Relaxed structures: MnHg2S3

In MnHg2S3, every Hg atom was replaced by Mg, Zn or Cd. Each began in the structure of MnHg2S3, and the atoms and the lattice relaxed within its symmetry.

MnCd2S3 (I-4m2), held on the lattice of MnHg2S3, spin-polarized, relaxed in PBEsol:
{"group": "I-4m2", "cell": {"a": 4.03, "c": 17.192}, "sites": [["Cd", "4e", 0, 0, 0.1617], ["Mn", "2b", 0, 0, 0.5], ["S", "2d", 0, 0.5, 0.75], ["S", "4f", 0, 0.5, 0.0727]]}
